Relaxed structures: YCoGe2

Films of YCoGe2 with (001) faces were cut to different thicknesses. Each has the bulk's composition, and bare surfaces. The in-plane lattice was held at the bulk's, and all atoms relaxed.

The (001) surface of YCoGe2 (Cmcm), 4.1 Å film, relaxed in PBEsol:
8
Lattice="8.4444 0.0001 0 -0.9912 3.9695 0 0 0 15.0476" pbc="T T F"
Ge 3.739 0.934 6.085
Ge 0.27 2.176 6.488
Y 5.761 3.547 6.688
Co 2.603 2.758 6.981
Co 4.851 1.211 8.067
Y 1.692 0.423 8.359
Ge 7.183 1.794 8.559
Ge 3.714 3.036 8.963

The (001) surface of YCoGe2 (Cmcm), 6.1 Å film, relaxed in PBEsol:
12
Lattice="8.4444 0.0001 0 -0.9912 3.9695 0 0 0 17.0953" pbc="T T F"
Ge 3.97 0.991 6.386
Ge 0.153 2.147 6.408
Co 2.386 2.704 6.521
Y 5.722 3.537 6.697
Y 1.716 0.429 8.548
Co 5.121 1.279 8.548
Ge 7.366 1.839 8.548
Ge 3.438 2.967 8.548
Y 5.722 3.537 10.398
Co 2.386 2.704 10.574
Ge 3.97 0.991 10.709
Ge 0.153 2.147 10.687

The (001) surface of YCoGe2 (Cmcm), 8.2 Å film, relaxed in PBEsol:
16
Lattice="8.4444 0.0001 0 -0.9912 3.9695 0 0 0 19.1429" pbc="T T F"
Ge 3.935 0.983 6.351
Ge 0.131 2.141 6.418
Co 2.373 2.701 6.543
Y 5.709 3.534 6.715
Y 1.727 0.431 8.485
Co 5.089 1.271 8.472
Ge 7.297 1.822 8.536
Ge 3.433 2.966 8.589
Ge 4.02 1.004 10.554
Ge 0.156 2.148 10.607
Co 2.364 2.699 10.67
Y 5.726 3.538 10.658
Y 1.744 0.435 12.428
Co 5.08 1.268 12.6
Ge 7.322 1.828 12.725
Ge 3.518 2.987 12.792
